Relaxed structures: Al3BSb4

In Al3BSb4, a fraction x of the Sb atoms was replaced by As. Every composition used one cell of 8 atoms with 4 of these sites, and the atoms and the lattice relaxed.

Al3BSb4 (Amm2), relaxed in HSE12s (VASP):
{"group": "Amm2", "cell": {"a": 4.171, "b": 8.412, "c": 11.95}, "sites": [["Al", "2a", 0, 0, 0.5029], ["Al", "4e", 0.5, 0.2493, 0.2496], ["B", "2a", 0, 0, 0.001], ["Sb", "2b", 0.5, 0, 0.3759], ["Sb", "2b", 0.5, 0, 0.8916], ["Sb", "4d", 0, 0.2277, 0.1147]]}

Al3BSb4 (Amm2), relaxed in LDA (CP2K):
{"group": "Amm2", "cell": {"a": 4.141, "b": 8.339, "c": 11.825}, "sites": [["Al", "2a", 0, 0, 0.5027], ["Al", "4e", 0.5, 0.25, 0.2496], ["B", "2a", 0, 0, 0.0011], ["Sb", "2b", 0.5, 0, 0.3755], ["Sb", "2b", 0.5, 0, 0.8918], ["Sb", "4d", 0, 0.2281, 0.1148]]}

Al3BSb3As (Amm2), relaxed in PBEsol (our DFT code):
{"group": "Amm2", "cell": {"a": 4.078, "b": 8.25, "c": 11.708}, "sites": [["Al", "2a", 0, 0, 0.4925], ["Al", "4e", 0.5, 0.2388, 0.2551], ["As", "2b", 0.5, 0, 0.3766], ["B", "2a", 0, 0, 0.0006], ["Sb", "2b", 0.5, 0, 0.892], ["Sb", "4d", 0, 0.2283, 0.1141]]}

Al3BSb3As (Amm2), relaxed in LDA (CP2K):
{"group": "Amm2", "cell": {"a": 4.049, "b": 8.177, "c": 11.6}, "sites": [["Al", "2a", 0, 0, 0.4925], ["Al", "4e", 0.5, 0.239, 0.2548], ["As", "2b", 0.5, 0, 0.3765], ["B", "2a", 0, 0, 0.0008], ["Sb", "2b", 0.5, 0, 0.8914], ["Sb", "4d", 0, 0.2292, 0.1146]]}

Al3BSb2As2 (Amm2), relaxed in r2SCAN (our DFT code):
{"group": "Amm2", "cell": {"a": 4.026, "b": 8.122, "c": 11.52}, "sites": [["Al", "2a", 0, 0, 0.4892], ["Al", "4e", 0.5, 0.2481, 0.7598], ["As", "2b", 0.5, 0, 0.3726], ["As", "2b", 0.5, 0, 0.8924], ["B", "2a", 0, 0, 0.9974], ["Sb", "4d", 0, 0.2321, 0.1144]]}

Al3BSb2As2 (Amm2), relaxed in PBEsol (our DFT code):
{"group": "Amm2", "cell": {"a": 4.0, "b": 8.108, "c": 11.482}, "sites": [["Al", "2a", 0, 0, 0.4897], ["Al", "4e", 0.5, 0.2469, 0.76], ["As", "2b", 0.5, 0, 0.3719], ["As", "2b", 0.5, 0, 0.8942], ["B", "2a", 0, 0, 0.9969], ["Sb", "4d", 0, 0.2309, 0.1136]]}

Al3BSb2As2 (Amm2), relaxed in HSE12s (VASP):
{"group": "Amm2", "cell": {"a": 4.002, "b": 8.089, "c": 11.473}, "sites": [["Al", "2a", 0, 0, 0.49], ["Al", "4e", 0.5, 0.2492, 0.7595], ["As", "2b", 0.5, 0, 0.3735], ["As", "2b", 0.5, 0, 0.8921], ["B", "2a", 0, 0, 0.9967], ["Sb", "4d", 0, 0.2311, 0.1143]]}

Al3BSb2As2 (Amm2), relaxed in LDA (CP2K):
{"group": "Amm2", "cell": {"a": 3.975, "b": 8.036, "c": 11.379}, "sites": [["Al", "2a", 0, 0, 0.4898], ["Al", "4e", 0.5, 0.2474, 0.7595], ["As", "2b", 0.5, 0, 0.3722], ["As", "2b", 0.5, 0, 0.8935], ["B", "2a", 0, 0, 0.9971], ["Sb", "4d", 0, 0.2317, 0.1142]]}

Al3BSbAs3 (Amm2), relaxed in LDA (CP2K):
{"group": "Amm2", "cell": {"a": 3.898, "b": 7.813, "c": 11.136}, "sites": [["Al", "2a", 0, 0, 0.5032], ["Al", "4e", 0.5, 0.2369, 0.245], ["As", "2b", 0.5, 0, 0.379], ["As", "4d", 0, 0.225, 0.1148], ["B", "2a", 0, 0, 0.0071], ["Sb", "2b", 0.5, 0, 0.8911]]}

Al3BAs4 (Amm2), relaxed in HSE12s (VASP):
{"group": "Amm2", "cell": {"a": 3.831, "b": 7.715, "c": 10.983}, "sites": [["Al", "2a", 0, 0, 0.5021], ["Al", "4e", 0.5, 0.2488, 0.2496], ["As", "2b", 0.5, 0, 0.3759], ["As", "2b", 0.5, 0, 0.8923], ["As", "4d", 0, 0.2272, 0.1142], ["B", "2a", 0, 0, 0.002]]}

Al3BAs4 (Amm2), relaxed in LDA (CP2K):
{"group": "Amm2", "cell": {"a": 3.815, "b": 7.675, "c": 10.905}, "sites": [["Al", "2a", 0, 0, 0.5025], ["Al", "4e", 0.5, 0.2487, 0.2495], ["As", "2b", 0.5, 0, 0.3763], ["As", "2b", 0.5, 0, 0.8922], ["As", "4d", 0, 0.2267, 0.1141], ["B", "2a", 0, 0, 0.0017]]}
